Monoclinic Sr2Cr4O9F2 from first principles

The starting structure is that of Pb2Ti4O9F2 (C2/m), with Ti replaced by Cr, and Pb replaced by Sr.

VASP relaxed the atoms and the lattice in PBE+U, with PBE PAW potentials (O, F, Cr_pv, Sr_sv), a 520 eV cutoff, Gaussian smearing of 0.05 eV, U = 3.7 eV on Cr d and 6×6×6 k-points along the computed cell's own vectors. r2SCAN was run once at that geometry, with no U, from the same starting spins. Its potential for Cr has the 3p shell in the core. The spins are collinear and spin–orbit coupling is left out, so no moment has an orbital part. An atom's moment is the part within a sphere round it, so the atoms' moments needn't add up to the cell's. In a test, such moments on V to Ni lay typically 0.2 to 0.4 μB from measured ordered moments. In a test, a search of spin orders like the one below ended with antiparallel spins for three in four known antiferromagnets, and with parallel ones for seven in eight ferromagnets.

Computing times, on virtual CPUs of a shared server
Method | k-points | Work | Runs | Total CPU time
PBE+U (VASP) | 6×6×6 | 1 cell of 17 atoms, relaxed | 7 | 24 h
r2SCAN (VASP) | 6×6×6 | 1 cell of 17 atoms, fixed geometry | 1 | 2.8 h
A total includes any relaxation, mostly from another method's geometry, and further runs for band edges, spin states, other properties or references, whose cells and meshes can differ.

The PBE+U formation energy is against the pure elements, each relaxed by the same method but with no U on Cr. It includes the fitted corrections of Wang et al. (2021) that the Materials Project uses: −0.687 eV for each O, −0.462 eV for each F and −1.999 eV for each Cr. In a test on known compounds, such values lay typically 0.05 eV per atom from measured enthalpies, and over 0.18 in one case of ten. It doesn't show whether the crystal is stable against other compounds.

Property | Method and value
Net spin moment of the 17-atom cell | PBE+U gives 8.00 μB, r2SCAN gives 8.00 μB
Formation energy | PBE+U gives −2.525 eV/atom
Volume | PBE+U gives 11.90 Å³ per atom

In PBE+U the state given has parallel spins, and a gap at the computed k-points. Its spins started with sizes of 4 μB on Cr. The crystal was first relaxed from a start with parallel spins, and two other patterns of signs were then tried at that geometry. The first state is the one given. The nearest other had antiparallel spins that cancel, and lay 30 meV per atom of Cr above it. An order that wasn't tried may lie lower. The relaxation kept the symmetry of the atoms and their starting spins. Any distortions of under 0.02 Å were then averaged out.

The crystal is monoclinic, C2/m (No. 12), with a = 14.321 Å, b = 3.888 Å, c = 9.970 Å, β = 133.2°. These and the sites are of the conventional cell, and the computed one has 17 atoms.

Element | Site | Position | Spin moment in PBE+U (μB) | Spin moment in r2SCAN (μB)
O | 4i | 0.1920, 0, 0.2325 | 0.00 | −0.01
O | 4i | 0.1486, 0, 0.5730 | −0.13 | −0.11
O | 2b | 0, 1/2, 0 | −0.03 | −0.01
O | 4i | 0.4339, 0, 0.3305 | −0.11 | −0.07
O | 4i | 0.6270, 0, 0.3613 | −0.19 | −0.19
F | 4i | 0.7106, 0, 0.0613 | −0.01 | 0.00
Cr | 4i | 0.6696, 0, 0.2322 | 2.14 | 2.06
Cr | 4i | 0.3810, 0, 0.4541 | 2.27 | 2.25
Sr | 4i | 0.0781, 0, 0.8621 | 0.00 | 0.00